TaRuS4 (P21/c)

This crystal was derived from TaRuO4 (P21/c; itself made from RuO2 by substitution) by replacing O by S.

How was it computed?
The geometry is from PBE (Quantum ESPRESSO, 50 Ry cutoff) under symmetry constraints. Values from the machine-learned potential MACE-MPA-0 follow a separate relaxation.

Computing times, on virtual CPUs of a shared server
Method | k-points | One run
PBE (Quantum ESPRESSO) | 5×5×5 | 2.2 min on 8 CPUs
MACE-MPA-0 | n/a | under 1 s on 1 CPU
One run is the wall time to compute the 12-atom cell from scratch, at fixed geometry with those k-points, plus any analysis of its bands, orbitals and charges, which differs between methods.

A machine-learned potential finds that this structure, once disturbed, distorts and gains at least 63 meV per atom. The density of states is a broadened average over interpolated bands, and can be 20% or more from the value at the Fermi level itself. The formation energy's elemental references include the S8 molecule.

What does the calculation predict?
Property | Method and value
Formation energy (eV/atom) | PBE gives −0.491, MACE-MPA-0 gives −0.497
Volume per atom (Å³) | PBE gives 16.96, MACE-MPA-0 gives 16.81
Bulk modulus (GPa) | MACE-MPA-0 gives 145
Density of states within 0.4 eV of E_F (states/eV per atom) | PBE gives 0.50

It has no band gap in PBE, and the states at the Fermi level are mainly Ta d, S p and Ru d. Local-orbital PBEsol in the program SIESTA disagrees on the formation energy, giving −0.776 eV/atom.

What is known of its stability?
At 0 K, MACE-MPA-0 finds it unstable, with imaginary vibration at the zone centre (down to 80i cm⁻¹).

Where are the atoms?
The crystal is monoclinic (P21/c). Its primitive cell in extended XYZ format, in Å:
12
Lattice="5.9541 0 -0.034 0 5.8224 0 -0.0338 0 5.8718" pbc="T T T"
S 0.871 5.051 2.151
S 5.066 2.14 0.751
S 2.211 0.763 5.073
S 3.693 3.674 3.701
S 2.227 2.148 2.137
S 3.71 5.06 0.765
S 0.854 3.683 5.087
S 5.049 0.771 3.687
Ru 2.977 2.911 -0.017
Ru 2.96 0 2.919
Ta -0.017 2.911 2.936
Ta 0 0 0